Relaxed structures: WMoCrC3

In WMoCrC3, a fraction x of the Cr atoms was replaced by Nb. Every composition used one cell of 12 atoms with 2 of these sites, and the atoms and the lattice relaxed.

WMoCrC3 (Amm2), relaxed in r2SCAN (our DFT code):
{"group": "Amm2", "cell": {"a": 2.77, "b": 2.857, "c": 14.727}, "sites": [["C", "2b", 0.5, 0, 0.2284], ["C", "2b", 0.5, 0, 0.555], ["C", "2b", 0.5, 0, 0.8837], ["Cr", "2a", 0, 0, 0.333], ["Mo", "2a", 0, 0, 0.6706], ["W", "2a", 0, 0, 0.9963]]}

WMoCrC3 (started in Amm2), relaxed in PBEsol (our DFT code) (doubtful: it relaxed to a cell whose proportions differ from the given one's by over 8%):
{"group": "Pm", "cell": {"a": 2.839, "b": 2.761, "c": 7.454, "beta": 100.97}, "sites": [["C", "1b", 0.2285, 0.5, 0.4569], ["C", "1b", 0.5553, 0.5, 0.1106], ["C", "1b", 0.8832, 0.5, 0.7663], ["Cr", "1a", 0.3329, 0, 0.6658], ["Mo", "1a", 0.6706, 0, 0.3413], ["W", "1a", 0.9962, 0, 0.9924]]}

WMoCrC3 (Amm2), relaxed in MS-B86bl (VASP):
{"group": "Amm2", "cell": {"a": 2.776, "b": 2.854, "c": 14.708}, "sites": [["C", "2b", 0.5, 0, 0.2283], ["C", "2b", 0.5, 0, 0.5552], ["C", "2b", 0.5, 0, 0.8834], ["Cr", "2a", 0, 0, 0.3331], ["Mo", "2a", 0, 0, 0.6707], ["W", "2a", 0, 0, 0.9962]]}

WMoCrC3 (started in Amm2), relaxed in HSE06 (our DFT code):
{"group": "Pm", "cell": {"a": 2.838, "b": 2.756, "c": 7.432, "beta": 101.0}, "sites": [["C", "1b", 0.2287, 0.5, 0.4574], ["C", "1b", 0.5554, 0.5, 0.1108], ["C", "1b", 0.8827, 0.5, 0.7653], ["Cr", "1a", 0.3328, 0, 0.6658], ["Mo", "1a", 0.6709, 0, 0.3417], ["W", "1a", 0.9962, 0, 0.9923]]}

W2Mo2NbCrC6 (Cm), relaxed in MS-B86bl (VASP):
{"group": "Cm", "cell": {"a": 5.811, "b": 5.624, "c": 7.668, "beta": 100.93}, "sites": [["C", "4b", 0.1114, 0.2624, 0.4456], ["C", "4b", 0.2775, 0.2488, 0.1104], ["C", "4b", 0.4447, 0.2499, 0.7785], ["Cr", "2a", 0.1666, 0.5, 0.6653], ["Mo", "2a", 0.3318, 0.5, 0.3347], ["Mo", "2a", 0.3355, 0, 0.3349], ["Nb", "2a", 0.1669, 0, 0.667], ["W", "2a", 0.4991, 0, 0.9979], ["W", "2a", 0.4997, 0.5, 0.9978]]}

W2Mo2NbCrC6 (Cm), relaxed in HSE06 (our DFT code):
{"group": "Cm", "cell": {"a": 5.779, "b": 5.589, "c": 7.622, "beta": 100.97}, "sites": [["C", "4b", 0.1113, 0.2651, 0.4453], ["C", "4b", 0.2777, 0.2483, 0.1109], ["C", "4b", 0.4446, 0.2499, 0.7785], ["Cr", "2a", 0.1663, 0.5, 0.6646], ["Mo", "2a", 0.3318, 0.5, 0.3351], ["Mo", "2a", 0.3356, 0, 0.3352], ["Nb", "2a", 0.1668, 0, 0.6668], ["W", "2a", 0.4993, 0, 0.9978], ["W", "2a", 0.4995, 0.5, 0.9976]]}

WMoNbC3 (Pm), relaxed in r2SCAN (our DFT code):
{"group": "Pm", "cell": {"a": 2.962, "b": 2.839, "c": 7.818, "beta": 100.91}, "sites": [["C", "1b", 0.2185, 0.5, 0.4371], ["C", "1b", 0.555, 0.5, 0.11], ["C", "1b", 0.8933, 0.5, 0.7866], ["Mo", "1a", 0.6644, 0, 0.3289], ["Nb", "1a", 0.3342, 0, 0.6684], ["W", "1a", 0.0011, 0, 0.0023]]}

WMoNbC3 (Pm), relaxed in PBEsol (our DFT code) (doubtful: it relaxed to a cell whose proportions differ from the given one's by over 8%):
{"group": "Pm", "cell": {"a": 2.941, "b": 2.83, "c": 7.763, "beta": 100.9}, "sites": [["C", "1b", 0.2184, 0.5, 0.4369], ["C", "1b", 0.5553, 0.5, 0.1105], ["C", "1b", 0.8931, 0.5, 0.7863], ["Mo", "1a", 0.6647, 0, 0.3294], ["Nb", "1a", 0.334, 0, 0.6679], ["W", "1a", 0.0012, 0, 0.0023]]}

WMoNbC3 (Pm), relaxed in MS-B86bl (VASP):
{"group": "Pm", "cell": {"a": 2.957, "b": 2.844, "c": 7.805, "beta": 100.91}, "sites": [["C", "1b", 0.2186, 0.5, 0.4374], ["C", "1b", 0.5551, 0.5, 0.1101], ["C", "1b", 0.8931, 0.5, 0.7862], ["Mo", "1a", 0.6645, 0, 0.3292], ["Nb", "1a", 0.3341, 0, 0.6683], ["W", "1a", 0.0012, 0, 0.0022]]}
